Computed properties of TiZnAl (Immm)

This crystal was built from TiAuAl (Immm) by replacing Au by Zn.

The geometry is from r2SCAN (our DFT code, 500 eV cutoff) under symmetry constraints. Values from PBEsol (our DFT code) follow a separate relaxation.

Computing times, on virtual CPUs of a shared AMD EPYC server
Method | k-points | One run
r2SCAN (our DFT code) | 10×10×10 | 70 s on 1 CPU
PBEsol (our DFT code) | 10×10×10 | 39 s on 1 CPU
SCAN (GPAW) | 10×10×10 | not given
HSE06 (our DFT code) | 8×8×8 | 45 s on 4 CPUs
PBEsol+DMFT (w2dynamics) | 10×10×10 | not given
One run is the wall time to compute the 6-atom cell from scratch, at fixed geometry with those k-points, plus any analysis of its bands, orbitals and charges, which differs between methods. DMFT's k-points and times are for primitive cells, which can have fewer atoms, and one run covers its bands and all the iterations of its loop.

The plasma energy is the unscreened one, from the bands' slopes on the Fermi surface, which was sampled on a fine grid of its own, and not on the k-mesh. It is not the plasmon's energy, which is shifted by transitions between bands. Among metals that have been measured, Drude fits to optical data mostly come within 10% of such values for simple and noble metals. They are up to about 40% lower for transition metals and their compounds, and lower still for strongly correlated ones. The mean over directions is a root mean square. The resistivity is only the part that phonons cause in a perfect, ordered crystal, by the Boltzmann equation with harmonic phonons and no thermal expansion. In tests, half of 74 compounds measured 1.1 to 2 times r2SCAN's value, or 1.2 to 2.1 times PBEsol's, in part from their defects. A quarter measured more, carbides often several times as much, and a few about a third less than was computed. The mean over directions is the inverse of the mean conductivity, and is near a polycrystal's value.

The crystal is orthorhombic (Immm). Its primitive cell in POSCAR format:
TiZnAl
1.0
-2.1262 2.9143 3.7062
2.1262 -2.9143 3.7062
2.1262 2.9143 -3.7062
Al Ti Zn
2 2 2
Direct
0.171 0.671 0.5
0.829 0.329 0.5
0.2471 0 0.2471
0.7529 0 0.7529
0.3372 0.3372 0
0.6628 0.6628 0

Property | Method and value
Formation energy (eV/atom) | r2SCAN gives −0.359, PBEsol gives −0.329
Volume per atom (Å³) | r2SCAN gives 15.31, PBEsol gives 15.10
Resistivity from phonons at 300 K (mean over directions), in μΩ cm | r2SCAN gives 28.8, PBEsol gives 29.8
Drude plasma energy (mean over directions), in eV | r2SCAN gives 2.49, PBEsol gives 2.44

It has no band gap in r2SCAN, and the states at the Fermi level are mainly Ti d. It has none in HSE06 either. Dynamical mean-field theory (PBEsol+DMFT in w2dynamics; U = 3.7 eV and J = 0.57 eV on Ti d) describes the paramagnet at 600 K. Such results depend on U and J. The paramagnet is a Fermi liquid. It has a mass enhancement of 1.2 and no large unscreened d moment.

At 0 K, r2SCAN finds no imaginary vibration in a supercell of 384 atoms.